Relaxed structures: Fe5Sb4

Films of Fe5Sb4 with (110) faces were cut to different thicknesses. Each has the bulk's composition, and bare surfaces. The in-plane lattice was held at the bulk's, and all atoms relaxed.

The (110) surface of Fe5Sb4 (I4/m), 6.5 Å film, spin-polarized, relaxed in PBEsol:
9
Lattice="6.7737 0 0 -0.9629 3.481 0 0 0 17.8584" pbc="T T F"
Sb 0.634 2.049 6.541
Fe 5.216 3.316 7.307
Sb 3.924 1.085 7.649
Fe 1.527 0.422 8.419
Fe -0.481 1.741 8.929
Fe 4.284 3.059 9.439
Sb 1.887 2.396 10.21
Fe 0.595 0.165 10.551
Sb 5.177 1.432 11.317

The (110) surface of Fe5Sb4 (I4/m), 13.1 Å film, spin-polarized, relaxed in PBEsol:
18
Lattice="6.7737 0 0 -0.9629 3.481 0 0 0 24.387" pbc="T T F"
Sb 0.424 1.991 6.507
Fe 5.055 3.272 7.373
Sb 3.771 1.043 7.674
Fe 1.344 0.372 8.392
Fe 6.142 1.699 8.954
Fe 4.12 3.013 9.537
Sb 1.713 2.348 10.11
Fe 0.479 0.132 10.637
Sb 4.97 1.375 11.326
Sb 1.322 0.366 13.061
Fe 5.814 1.608 13.75
Sb 3.616 2.874 14.277
Fe 1.209 2.208 14.85
Fe 0.151 0.042 15.433
Fe 4.949 1.369 15.995
Sb 2.521 0.697 16.713
Fe 0.274 1.95 17.014
Sb 4.906 3.231 17.88

The (110) surface of Fe5Sb4 (I4/m), 19.6 Å film, spin-polarized, relaxed in PBEsol:
27
Lattice="6.7737 0 0 -0.9629 3.481 0 0 0 30.9156" pbc="T T F"
Sb 0.507 2.014 6.497
Fe 5.149 3.298 7.377
Sb 3.875 1.072 7.685
Fe 1.459 0.404 8.363
Fe 6.239 1.726 8.954
Fe 4.21 3.038 9.544
Sb 1.814 2.375 10.127
Fe 0.579 0.16 10.568
Sb 5.077 1.404 11.335
Sb 1.138 0.315 13.062
Fe 5.652 1.563 13.844
Sb 3.467 2.833 14.291
Fe 1.051 2.165 14.822
Fe 0 0 15.458
Fe 4.759 1.316 16.094
Sb 2.344 0.648 16.625
Fe 0.159 1.918 17.072
Sb 4.672 3.166 17.854
Sb 0.734 2.077 19.581
Fe 5.232 3.321 20.348
Sb 3.997 1.106 20.788
Fe 1.601 0.443 21.372
Fe -0.428 1.755 21.962
Fe 4.352 3.077 22.553
Sb 1.936 2.409 23.231
Fe 0.661 0.183 23.539
Sb 5.303 1.467 24.418
